Crystal record: WPt6Ga (P4/mmm)

This crystal was built from NbPt6Ga (P4/mmm) by replacing Nb by W.

Method
Structure relaxed by r2SCAN in the program VASP. Relaxed separately: the hybrid HSE06 (VASP), PBEsol (VASP) and the machine-learned potential PET-OMat-S.

Computing times, on virtual CPUs of a shared Intel Xeon server
Method | k-points | One run
r2SCAN (VASP) | 10×10×5 | 2.4 min on 2 CPUs
PBEsol (VASP) | 10×10×5 | 2.2 min on 1 CPU
mBEEF (VASP) | 10×10×5 | 2.3 min on 2 CPUs
MS2 (VASP) | 10×10×5 | 2.4 min on 2 CPUs
HSE03 (VASP) | 8×8×4 | 18 min on 16 CPUs
HSE06 (VASP) | 8×8×4 | 21 min on 16 CPUs
PET-OMat-S | n/a | under 1 s on 1 CPU
One run is the wall time to compute the 8-atom cell from scratch, at fixed geometry with those k-points, plus any analysis of its bands, orbitals and charges, which differs between methods. HSE03 (VASP) takes its exact exchange from every second k-point along each axis. HSE06 (VASP) takes its exact exchange from every second k-point along each axis.

HSE06 tends to make a metal's bands too wide and its moments too large, so a GGA is often nearer to measurement. The density of states is a broadened average over interpolated bands, and can be 20% or more from the value at the Fermi level itself.

Structure
The crystal is tetragonal (P4/mmm). Its primitive cell in fractional coordinates:
a, b, c = 3.924, 3.924, 7.903 Å; α, β, γ = 90°, 90°, 90°
Ga 0 0 0.5
W 0 0 0
Pt 0.5 0.5 0
Pt 0.5 0.5 0.5
Pt 0 0.5 0.2443
Pt 0 0.5 0.7557
Pt 0.5 0 0.2443
Pt 0.5 0 0.7557

Properties
Property | r2SCAN | HSE06 | PBEsol | PET-OMat-S
Formation energy (eV/atom) | −0.328 | −0.423 | −0.342 | −0.337
Volume per atom (Å³) | 15.21 | 15.08 | 14.96 | 15.54
Bulk modulus (GPa) | 260 | n/a | 270 | 225
Density of states at E_F (states/eV per atom) | 0.66 | 0.38 | 0.69 | n/a
Shear modulus (GPa) | 85 | n/a | 92 | 71
Debye temperature from elasticity (K) | 283 | n/a | 293 | 260
Highest phonon at Γ (cm⁻¹) | n/a | n/a | 187 | 175

It has no band gap in r2SCAN, and the states at the Fermi level are mainly Pt d and W d. It has none in HSE03 or HSE06 either.

Stability
At 0 K, PBEsol finds no imaginary vibration at the zone centre.